Relaxed structures: CaF2

Films of CaF2 with (010) faces were cut to different thicknesses. Each has the bulk's composition, and bare surfaces. The in-plane lattice was held at the bulk's, and all atoms relaxed.

The (010) surface of CaF2 (Pnma), 5.3 Å film, relaxed in PBEsol (GPAW):
18
Lattice="6.9592 0 0 0 5.9085 0 0 0 16.5644" pbc="T T F"
F 0.997 0.484 5.788
F 2.483 3.438 5.788
Ca 2.745 1.452 6.561
Ca 0.735 4.407 6.561
F 4.649 0.375 6.796
F 5.79 3.33 6.796
Ca 5.956 1.623 8.282
F 3.747 2.458 8.282
F 1.114 2.585 8.282
Ca 4.483 4.577 8.282
F 6.692 5.413 8.282
F 2.365 5.539 8.282
F 4.649 0.375 9.768
F 5.79 3.33 9.768
Ca 2.745 1.452 10.004
Ca 0.735 4.407 10.004
F 0.997 0.484 10.777
F 2.483 3.438 10.777

The (010) surface of CaF2 (Pnma), 7.1 Å film, relaxed in PBEsol (GPAW):
24
Lattice="6.9592 0 0 0 5.9085 0 0 0 18.3466" pbc="T T F"
F 0.701 0.557 6.129
F 2.779 3.511 6.129
F 4.611 0.186 6.635
F 5.828 3.14 6.635
Ca 2.711 1.361 6.733
Ca 0.768 4.315 6.733
Ca 6.208 1.315 7.916
Ca 4.231 4.269 7.916
F 1.194 2.548 8.069
F 2.285 5.502 8.069
F 4.012 2.068 8.393
F 6.427 5.022 8.393
F 0.533 0.886 9.953
F 2.947 3.841 9.953
F 4.674 0.407 10.277
F 5.765 3.361 10.277
Ca 2.728 1.64 10.431
Ca 0.752 4.594 10.431
Ca 6.191 1.594 11.614
Ca 4.248 4.548 11.614
F 1.131 2.768 11.711
F 2.349 5.723 11.711
F 4.181 2.398 12.217
F 6.258 5.352 12.217
